Relaxed structures: PtInF6

In PtInF6, every In atom was replaced by Al, Ga or Tl. Each began in the structure of PtInF6, and the atoms and the lattice relaxed within its symmetry.

PtInF6 (C2/m), relaxed in r2SCAN+rVV10 (our DFT code):
{"group": "C2/m", "cell": {"a": 5.311, "b": 8.138, "c": 5.284, "beta": 104.58}, "sites": [["F", "4i", 0.2264, 0.5, 0.2465], ["F", "8j", 0.2227, 0.1582, 0.2441], ["In", "2d", 0, 0.5, 0.5], ["Pt", "2a", 0, 0, 0]]}

PtAlF6 (C2/m), relaxed in rVV10 (our DFT code) (doubtful: two programs disagree under rVV10):
{"group": "C2/m", "cell": {"a": 5.045, "b": 8.323, "c": 5.015, "beta": 106.28}, "sites": [["Al", "2d", 0, 0.5, 0.5], ["F", "4i", 0.2238, 0.5, 0.285], ["F", "8j", 0.2309, 0.3499, 0.7381], ["Pt", "2a", 0, 0, 0]]}

PtGaF6 (C2/m), relaxed in rVV10 (our DFT code) (doubtful: two programs disagree under rVV10):
{"group": "C2/m", "cell": {"a": 5.146, "b": 8.317, "c": 5.155, "beta": 105.7}, "sites": [["F", "4i", 0.2269, 0.5, 0.2747], ["F", "8j", 0.248, 0.3461, 0.748], ["Ga", "2d", 0, 0.5, 0.5], ["Pt", "2a", 0, 0, 0]]}

PtTlF6 (started in C2/m), unstable to distortion according to a learned potential, relaxed in rVV10 (our DFT code) (doubtful: it relaxed to a cell whose proportions differ from the given one's by over 8%):
{"group": "R-3m", "cell": {"a": 7.403, "c": 7.137}, "sites": [["F", "18h", 0.0975, 0.5488, 0.841], ["Pt", "3a", 0, 0, 0], ["Tl", "3b", 0, 0, 0.5]]}

PtTlF6 (C2/m), unstable to distortion according to a learned potential, relaxed in optB88-vdW (SIESTA):
{"group": "C2/m", "cell": {"a": 6.38, "b": 7.403, "c": 4.887, "beta": 103.13}, "sites": [["F", "4i", 0.208, 0.5, 0.0598], ["F", "8j", 0.1159, 0.176, 0.2921], ["Pt", "2a", 0, 0, 0], ["Tl", "2d", 0, 0.5, 0.5]]}

PtAlF6 (C2/m), held on the lattice of PtInF6, relaxed in r2SCAN+rVV10 (our DFT code):
{"group": "C2/m", "cell": {"a": 5.312, "b": 8.139, "c": 5.283, "beta": 104.58}, "sites": [["Al", "2d", 0, 0.5, 0.5], ["F", "4i", 0.2089, 0.5, 0.2918], ["F", "8j", 0.2451, 0.3565, 0.7467], ["Pt", "2a", 0, 0, 0]]}

PtAlF6 (C2/m), held on the lattice of PtInF6, relaxed in rVV10 (our DFT code):
{"group": "C2/m", "cell": {"a": 5.413, "b": 8.257, "c": 5.361, "beta": 104.2}, "sites": [["Al", "2d", 0, 0.5, 0.5], ["F", "4i", 0.206, 0.5, 0.2925], ["F", "8j", 0.246, 0.3559, 0.7471], ["Pt", "2a", 0, 0, 0]]}
